Relaxed structures: Pt2Ru3

The amount of Pd in strained Pt2Ru3 was varied, by putting it in place of one Pt atom in cells of 25 and 10 atoms. In each cell the atoms and the lattice normal to the strained plane relaxed.

Pt2Ru3 (I4/mmm), under -0.8% of biaxial strain in the (001) plane, relaxed in PBE (VASP):
{"group": "I4/mmm", "cell": {"a": 2.698, "c": 19.754}, "sites": [["Pt", "4e", 0, 0, 0.1952], ["Ru", "2a", 0, 0, 0], ["Ru", "4e", 0, 0, 0.4047]]}

Pd substituting for Pt in Pt2Ru3 (I4/mmm), under -0.8% of biaxial strain in the (001) plane, 10% Pd, relaxed in PBE (VASP):
{"group": "I4", "cell": {"a": 6.032, "c": 19.728}, "sites": [["Pd", "2a", 0, 0, 0.7963], ["Pt", "2a", 0, 0, 0.4044], ["Pt", "8c", 0.0994, 0.6992, 0.2952], ["Pt", "8c", 0.0999, 0.6998, 0.9047], ["Ru", "2a", 0, 0, 0.0043], ["Ru", "2a", 0, 0, 0.1955], ["Ru", "2a", 0, 0, 0.6005], ["Ru", "8c", 0.0994, 0.6995, 0.1], ["Ru", "8c", 0.1001, 0.7004, 0.5046], ["Ru", "8c", 0.1003, 0.6993, 0.6952]]}

Pd substituting for Pt in Pt2Ru3 (I4/mmm), under -0.8% of biaxial strain in the (001) plane, 25% Pd, relaxed in PBE (VASP):
10
Lattice="-2.6976 2.6976 0 -2.6976 -2.6976 0 1.3488 1.3488 9.8498" pbc="T T T"
Ru 0 0 0.014
Ru -1.349 -1.349 1.88
Ru -1.349 1.349 1.888
Pt -2.698 0 3.85
Pt 0 0 3.855
Pt -1.349 -1.349 6.008
Pd -1.349 1.349 5.981
Ru -2.698 0 7.971
Ru 0 0 7.973
Ru -1.349 1.349 9.83
